Relaxed structures: RhCo3Ag3Cu

In RhCo3Ag3Cu, every Cu atom was replaced by Pt or Au. Each began in the structure of RhCo3Ag3Cu, and the atoms and the lattice relaxed within its symmetry.

RhCo3Ag3Cu (P-4m2), spin-polarized, relaxed in r2SCAN (VASP) (doubtful: it relaxed to a cell whose proportions differ from the given one's by over 8%):
{"group": "P-4m2", "cell": {"a": 4.062, "c": 6.825}, "sites": [["Ag", "1c", 0.5, 0.5, 0.5], ["Ag", "2g", 0, 0.5, 0.231], ["Co", "1b", 0.5, 0.5, 0], ["Co", "2g", 0, 0.5, 0.7635], ["Cu", "1a", 0, 0, 0], ["Rh", "1d", 0, 0, 0.5]]}

RhCo3Ag3Pt (P-4m2), spin-polarized, relaxed in r2SCAN (VASP):
{"group": "P-4m2", "cell": {"a": 3.941, "c": 7.471}, "sites": [["Ag", "1c", 0.5, 0.5, 0.5], ["Ag", "2g", 0, 0.5, 0.2465], ["Co", "1b", 0.5, 0.5, 0], ["Co", "2g", 0, 0.5, 0.7647], ["Pt", "1a", 0, 0, 0], ["Rh", "1d", 0, 0, 0.5]]}

RhCo3Ag3Au (P-4m2), spin-polarized, relaxed in r2SCAN (VASP) (doubtful: it relaxed to a cell whose proportions differ from the given one's by over 8%):
{"group": "P-4m2", "cell": {"a": 4.024, "c": 7.369}, "sites": [["Ag", "1c", 0.5, 0.5, 0.5], ["Ag", "2g", 0, 0.5, 0.247], ["Au", "1a", 0, 0, 0], ["Co", "1b", 0.5, 0.5, 0], ["Co", "2g", 0, 0.5, 0.749], ["Rh", "1d", 0, 0, 0.5]]}

RhCo3Ag3Au (P-4m2), held on the lattice of RhCo3Ag3Cu, spin-polarized, relaxed in PBEsol (VASP):
{"group": "P-4m2", "cell": {"a": 3.83, "c": 7.265}, "sites": [["Ag", "1c", 0.5, 0.5, 0.5], ["Ag", "2g", 0, 0.5, 0.2465], ["Au", "1a", 0, 0, 0], ["Co", "1b", 0.5, 0.5, 0], ["Co", "2g", 0, 0.5, 0.7549], ["Rh", "1d", 0, 0, 0.5]]}

RhCo3Ag3Au (P-4m2), held on the lattice of RhCo3Ag3Cu, spin-polarized, relaxed in r2SCAN (VASP) (doubtful: it relaxed to a cell whose proportions differ from the given one's by over 8%):
{"group": "P-4m2", "cell": {"a": 4.063, "c": 6.823}, "sites": [["Ag", "1c", 0.5, 0.5, 0.5], ["Ag", "2g", 0, 0.5, 0.2463], ["Au", "1a", 0, 0, 0], ["Co", "1b", 0.5, 0.5, 0], ["Co", "2g", 0, 0.5, 0.7504], ["Rh", "1d", 0, 0, 0.5]]}
